Hg2Be3S4Se (I-4m2)

This crystal was modelled from Hg2Zn3S4Se (I-4m2; itself made from Zn5S4Se by substitution) by replacing Zn by Be.

PBEsol: plane-wave DFT (VASP), gave the structure
HSE06: hybrid DFT (VASP), at the PBEsol geometry
PET-MAD-S 1.6: machine-learned potential, relaxed for itself

Computing times, on virtual CPUs of a shared Intel Xeon server
Method | k-points | One run
PBEsol (VASP) | 6×6×6 | 76 s on 1 CPU
r2SCAN (VASP) | 6×6×6 | 3 min on 2 CPUs
MGGAC (VASP) | 6×6×6 | 5.6 min on 1 CPU
HSE06 (VASP) | 4×4×4 | 3.1 min on 16 CPUs
HSE03 (VASP) | 4×4×4 | 2.7 min on 16 CPUs
PET-MAD-S 1.6 | n/a | under 1 s on 1 CPU
One run is the wall time to compute the 10-atom cell from scratch, at fixed geometry with those k-points, plus any analysis of its bands, orbitals and charges, which differs between methods.

Spin-orbit coupling is left out of the properties listed below, though the crystal holds Hg. The formation energy's elemental references include the S8 molecule.

Property | PBEsol | HSE06 | PET-MAD-S 1.6
Band gap (eV) | 1.32 | 2.40 | n/a
Formation energy (eV/atom) | −0.604 | n/a | −0.722
Volume per atom (Å³) | 18.67 | n/a | 19.04
Mean static permittivity | 14.3 | n/a | n/a
Bulk modulus (GPa) | 77 | n/a | 76

In PBEsol the gap is direct; the valence edge is mainly S p and Se p; the conduction edge is mainly Hg s and S s.

At 0 K, PBEsol finds no imaginary vibration at the zone centre.

The crystal is tetragonal (I-4m2). Its primitive cell in JSON:
{"lattice_angstrom": [[0.0, -3.6732, 0.0], [-3.6732, 0.0, 0.0], [1.8366, -1.8366, -13.8369]], "species": ["S", "S", "S", "S", "Be", "Be", "Be", "Se", "Hg", "Hg"], "fractional": [[0.6646, 0.8354, 0.6708], [0.0395, 0.4605, 0.921], [0.4605, 0.0395, 0.079], [0.8354, 0.6646, 0.3292], [0.2963, 0.7037, 0.4075], [0.7037, 0.2963, 0.5925], [0.5, 0.5, 0.0], [0.25, 0.25, 0.5], [0.102, 0.898, 0.796], [0.898, 0.102, 0.204]]}